Relaxed structures: CaAu2AgZn2

In CaAu2AgZn2, one Zn atom in 12 was replaced by Li, Ga or Hg. All runs used one cell of 36 atoms, in which the atoms and the lattice relaxed.

CaAu2AgZn2 (P-3m1), relaxed in r2SCAN:
{"group": "P-3m1", "cell": {"a": 4.468, "c": 6.638}, "sites": [["Ag", "1b", 0, 0, 0.5], ["Au", "2d", "1/3", "2/3", 0.2754], ["Ca", "1a", 0, 0, 0], ["Zn", "2d", "1/3", "2/3", 0.6899]]}

CaAu2AgZn2 (P-3m1), relaxed in PBEsol:
{"group": "P-3m1", "cell": {"a": 4.459, "c": 6.429}, "sites": [["Ag", "1b", 0, 0, 0.5], ["Au", "2d", "1/3", "2/3", 0.2749], ["Ca", "1a", 0, 0, 0], ["Zn", "2d", "1/3", "2/3", 0.6959]]}

CaAu2AgZn2 (P-3m1), relaxed in r2SCAN+D3(BJ)-ATM:
{"group": "P-3m1", "cell": {"a": 4.461, "c": 6.542}, "sites": [["Ag", "1b", 0, 0, 0.5], ["Au", "2d", "1/3", "2/3", 0.2743], ["Ca", "1a", 0, 0, 0], ["Zn", "2d", "1/3", "2/3", 0.6927]]}

CaAu2AgZn2 (P-3m1), relaxed in HSE06:
{"group": "P-3m1", "cell": {"a": 4.529, "c": 6.594}, "sites": [["Ag", "1b", 0, 0, 0.5], ["Au", "2d", "1/3", "2/3", 0.2749], ["Ca", "1a", 0, 0, 0], ["Zn", "2d", "1/3", "2/3", 0.6914]]}

Li substituting for Zn in CaAu2AgZn2 (P-3m1), 1 in 12, relaxed in r2SCAN:
{"group": "P31m", "cell": {"a": 7.724, "c": 13.346}, "sites": [["Ag", "3c", 0, 0.3289, 0.75], ["Ag", "3c", 0, 0.3331, 0.2499], ["Au", "1a", 0, 0, 0.3619], ["Au", "1a", 0, 0, 0.8677], ["Au", "2b", "1/3", "2/3", 0.362], ["Au", "2b", "1/3", "2/3", 0.8609], ["Au", "3c", 0, 0.6658, 0.6376], ["Au", "3c", 0, 0.667, 0.1381], ["Ca", "3c", 0, 0.3335, 0.499], ["Ca", "3c", 0, 0.3361, 0.0005], ["Li", "1a", 0, 0, 0.6656], ["Zn", "1a", 0, 0, 0.1533], ["Zn", "2b", "1/3", "2/3", 0.1556], ["Zn", "2b", "1/3", "2/3", 0.6539], ["Zn", "3c", 0, 0.6667, 0.3447], ["Zn", "3c", 0, 0.6693, 0.8423]]}

Li substituting for Zn in CaAu2AgZn2 (P-3m1), 1 in 12, relaxed in PBEsol:
{"group": "P31m", "cell": {"a": 7.714, "c": 12.904}, "sites": [["Ag", "3c", 0, 0.3289, 0.7502], ["Ag", "3c", 0, 0.3336, 0.2499], ["Au", "1a", 0, 0, 0.3582], ["Au", "1a", 0, 0, 0.8715], ["Au", "2b", "1/3", "2/3", 0.3638], ["Au", "2b", "1/3", "2/3", 0.8597], ["Au", "3c", 0, 0.6658, 0.6371], ["Au", "3c", 0, 0.6672, 0.1381], ["Ca", "3c", 0, 0.3313, 0.4991], ["Ca", "3c", 0, 0.3387, 0.0005], ["Li", "1a", 0, 0, 0.666], ["Zn", "1a", 0, 0, 0.1456], ["Zn", "2b", "1/3", "2/3", 0.1546], ["Zn", "2b", "1/3", "2/3", 0.6493], ["Zn", "3c", 0, 0.6664, 0.3478], ["Zn", "3c", 0, 0.6698, 0.8452]]}

Li substituting for Zn in CaAu2AgZn2 (P-3m1), 1 in 12, relaxed in r2SCAN+D3(BJ)-ATM:
{"group": "P31m", "cell": {"a": 7.713, "c": 13.152}, "sites": [["Ag", "3c", 0, 0.6669, 0.7501], ["Ag", "3c", 0, 0.6713, 0.25], ["Au", "1a", 0, 0, 0.131], ["Au", "1a", 0, 0, 0.6383], ["Au", "2b", "1/3", "2/3", 0.1389], ["Au", "2b", "1/3", "2/3", 0.6371], ["Au", "3c", 0, 0.333, 0.8624], ["Au", "3c", 0, 0.334, 0.363], ["Ca", "3c", 0, 0.6632, 0.9995], ["Ca", "3c", 0, 0.6672, 0.5009], ["Li", "1a", 0, 0, 0.3348], ["Zn", "1a", 0, 0, 0.8491], ["Zn", "2b", "1/3", "2/3", 0.3479], ["Zn", "2b", "1/3", "2/3", 0.8452], ["Zn", "3c", 0, 0.3306, 0.1563], ["Zn", "3c", 0, 0.3334, 0.6539]]}

Li substituting for Zn in CaAu2AgZn2 (P-3m1), 1 in 12, relaxed in HSE06:
{"group": "P31m", "cell": {"a": 7.82, "c": 13.316}, "sites": [["Ag", "3c", 0, 0.329, 0.7503], ["Ag", "3c", 0, 0.3333, 0.2498], ["Au", "1a", 0, 0, 0.3606], ["Au", "1a", 0, 0, 0.8683], ["Au", "2b", "1/3", "2/3", 0.3627], ["Au", "2b", "1/3", "2/3", 0.861], ["Au", "3c", 0, 0.6659, 0.6371], ["Au", "3c", 0, 0.667, 0.1377], ["Ca", "3c", 0, 0.3323, 0.4986], ["Ca", "3c", 0, 0.3365, 0.0009], ["Li", "1a", 0, 0, 0.6669], ["Zn", "1a", 0, 0, 0.1521], ["Zn", "2b", "1/3", "2/3", 0.1559], ["Zn", "2b", "1/3", "2/3", 0.6526], ["Zn", "3c", 0, 0.6666, 0.3447], ["Zn", "3c", 0, 0.6696, 0.8434]]}

Ga substituting for Zn in CaAu2AgZn2 (P-3m1), 1 in 12, relaxed in r2SCAN:
{"group": "P31m", "cell": {"a": 7.746, "c": 13.177}, "sites": [["Ag", "3c", 0, 0.661, 0.2482], ["Ag", "3c", 0, 0.6668, 0.7497], ["Au", "1a", 0, 0, 0.1508], ["Au", "1a", 0, 0, 0.6133], ["Au", "2b", "1/3", "2/3", 0.1288], ["Au", "2b", "1/3", "2/3", 0.6436], ["Au", "3c", 0, 0.3247, 0.3586], ["Au", "3c", 0, 0.3327, 0.8631], ["Ca", "3c", 0, 0.6409, 0.5002], ["Ca", "3c", 0, 0.6783, 0.9994], ["Ga", "1a", 0, 0, 0.397], ["Zn", "1a", 0, 0, 0.824], ["Zn", "2b", "1/3", "2/3", 0.336], ["Zn", "2b", "1/3", "2/3", 0.8541], ["Zn", "3c", 0, 0.3278, 0.6581], ["Zn", "3c", 0, 0.3336, 0.1527]]}

Ga substituting for Zn in CaAu2AgZn2 (P-3m1), 1 in 12, relaxed in PBEsol:
{"group": "P31m", "cell": {"a": 7.722, "c": 12.816}, "sites": [["Ag", "3c", 0, 0.6589, 0.2477], ["Ag", "3c", 0, 0.6668, 0.7506], ["Au", "1a", 0, 0, 0.1585], ["Au", "1a", 0, 0, 0.6107], ["Au", "2b", "1/3", "2/3", 0.123], ["Au", "2b", "1/3", "2/3", 0.6478], ["Au", "3c", 0, 0.3259, 0.3586], ["Au", "3c", 0, 0.3333, 0.8636], ["Ca", "3c", 0, 0.6413, 0.5002], ["Ca", "3c", 0, 0.6843, 0.9997], ["Ga", "1a", 0, 0, 0.3922], ["Zn", "1a", 0, 0, 0.8232], ["Zn", "2b", "1/3", "2/3", 0.3343], ["Zn", "2b", "1/3", "2/3", 0.8641], ["Zn", "3c", 0, 0.3275, 0.6556], ["Zn", "3c", 0, 0.3345, 0.1496]]}

Ga substituting for Zn in CaAu2AgZn2 (P-3m1), 1 in 12, relaxed in r2SCAN+D3(BJ)-ATM:
{"group": "P31m", "cell": {"a": 7.731, "c": 13.016}, "sites": [["Ag", "3c", 0, 0.6604, 0.248], ["Ag", "3c", 0, 0.6668, 0.75], ["Au", "1a", 0, 0, 0.1522], ["Au", "1a", 0, 0, 0.6125], ["Au", "2b", "1/3", "2/3", 0.1264], ["Au", "2b", "1/3", "2/3", 0.6443], ["Au", "3c", 0, 0.325, 0.359], ["Au", "3c", 0, 0.333, 0.8638], ["Ca", "3c", 0, 0.641, 0.5001], ["Ca", "3c", 0, 0.6804, 0.9995], ["Ga", "1a", 0, 0, 0.3963], ["Zn", "1a", 0, 0, 0.8241], ["Zn", "2b", "1/3", "2/3", 0.3357], ["Zn", "2b", "1/3", "2/3", 0.8578], ["Zn", "3c", 0, 0.3277, 0.6572], ["Zn", "3c", 0, 0.3341, 0.1513]]}

Ga substituting for Zn in CaAu2AgZn2 (P-3m1), 1 in 12, relaxed in HSE06:
{"group": "P31m", "cell": {"a": 7.844, "c": 13.115}, "sites": [["Ag", "3c", 0, 0.3344, 0.2497], ["Ag", "3c", 0, 0.3397, 0.7512], ["Au", "1a", 0, 0, 0.3903], ["Au", "1a", 0, 0, 0.8426], ["Au", "2b", "1/3", "2/3", 0.3541], ["Au", "2b", "1/3", "2/3", 0.875], ["Au", "3c", 0, 0.6674, 0.1367], ["Au", "3c", 0, 0.6743, 0.6405], ["Ca", "3c", 0, 0.3169, 0.0001], ["Ca", "3c", 0, 0.3575, 0.5], ["Ga", "1a", 0, 0, 0.6106], ["Zn", "1a", 0, 0, 0.179], ["Zn", "2b", "1/3", "2/3", 0.1408], ["Zn", "2b", "1/3", "2/3", 0.6659], ["Zn", "3c", 0, 0.6653, 0.8475], ["Zn", "3c", 0, 0.6728, 0.3429]]}

Hg substituting for Zn in CaAu2AgZn2 (P-3m1), 1 in 12, relaxed in r2SCAN:
{"group": "P31m", "cell": {"a": 7.783, "c": 13.246}, "sites": [["Ag", "3c", 0, 0.3295, 0.7538], ["Ag", "3c", 0, 0.3329, 0.2492], ["Au", "1a", 0, 0, 0.3715], ["Au", "1a", 0, 0, 0.8574], ["Au", "2b", "1/3", "2/3", 0.3568], ["Au", "2b", "1/3", "2/3", 0.8705], ["Au", "3c", 0, 0.6525, 0.6427], ["Au", "3c", 0, 0.6665, 0.1371], ["Ca", "3c", 0, 0.3259, 0.0017], ["Ca", "3c", 0, 0.3514, 0.497], ["Hg", "1a", 0, 0, 0.6077], ["Zn", "1a", 0, 0, 0.1659], ["Zn", "2b", "1/3", "2/3", 0.149], ["Zn", "2b", "1/3", "2/3", 0.6648], ["Zn", "3c", 0, 0.6662, 0.8487], ["Zn", "3c", 0, 0.6694, 0.3417]]}

Hg substituting for Zn in CaAu2AgZn2 (P-3m1), 1 in 12, relaxed in PBEsol:
{"group": "P31m", "cell": {"a": 7.765, "c": 12.829}, "sites": [["Ag", "3c", 0, 0.6674, 0.7514], ["Ag", "3c", 0, 0.6675, 0.2462], ["Au", "1a", 0, 0, 0.1486], ["Au", "1a", 0, 0, 0.6257], ["Au", "2b", "1/3", "2/3", 0.1254], ["Au", "2b", "1/3", "2/3", 0.6462], ["Au", "3c", 0, 0.3339, 0.8642], ["Au", "3c", 0, 0.3461, 0.3571], ["Ca", "3c", 0, 0.6485, 0.5021], ["Ca", "3c", 0, 0.6784, 0.999], ["Hg", "1a", 0, 0, 0.3895], ["Zn", "1a", 0, 0, 0.834], ["Zn", "2b", "1/3", "2/3", 0.3348], ["Zn", "2b", "1/3", "2/3", 0.8592], ["Zn", "3c", 0, 0.3304, 0.656], ["Zn", "3c", 0, 0.3344, 0.1478]]}

Hg substituting for Zn in CaAu2AgZn2 (P-3m1), 1 in 12, relaxed in r2SCAN+D3(BJ)-ATM:
{"group": "P31m", "cell": {"a": 7.772, "c": 13.06}, "sites": [["Ag", "3c", 0, 0.6672, 0.751], ["Ag", "3c", 0, 0.6698, 0.2462], ["Au", "1a", 0, 0, 0.1435], ["Au", "1a", 0, 0, 0.6277], ["Au", "2b", "1/3", "2/3", 0.128], ["Au", "2b", "1/3", "2/3", 0.6434], ["Au", "3c", 0, 0.3336, 0.8638], ["Au", "3c", 0, 0.3474, 0.3578], ["Ca", "3c", 0, 0.649, 0.5026], ["Ca", "3c", 0, 0.6753, 0.9986], ["Hg", "1a", 0, 0, 0.3912], ["Zn", "1a", 0, 0, 0.8347], ["Zn", "2b", "1/3", "2/3", 0.3357], ["Zn", "2b", "1/3", "2/3", 0.8539], ["Zn", "3c", 0, 0.3306, 0.6572], ["Zn", "3c", 0, 0.3341, 0.1498]]}

Hg substituting for Zn in CaAu2AgZn2 (P-3m1), 1 in 12, relaxed in HSE06:
{"group": "P31m", "cell": {"a": 7.891, "c": 13.133}, "sites": [["Ag", "3c", 0, 0.3314, 0.753], ["Ag", "3c", 0, 0.3332, 0.2491], ["Au", "1a", 0, 0, 0.3737], ["Au", "1a", 0, 0, 0.8538], ["Au", "2b", "1/3", "2/3", 0.3563], ["Au", "2b", "1/3", "2/3", 0.8721], ["Au", "3c", 0, 0.6531, 0.6413], ["Au", "3c", 0, 0.6666, 0.1363], ["Ca", "3c", 0, 0.3237, 0.0012], ["Ca", "3c", 0, 0.349, 0.4978], ["Hg", "1a", 0, 0, 0.6141], ["Zn", "1a", 0, 0, 0.1668], ["Zn", "2b", "1/3", "2/3", 0.1464], ["Zn", "2b", "1/3", "2/3", 0.6645], ["Zn", "3c", 0, 0.6656, 0.8495], ["Zn", "3c", 0, 0.6694, 0.3428]]}
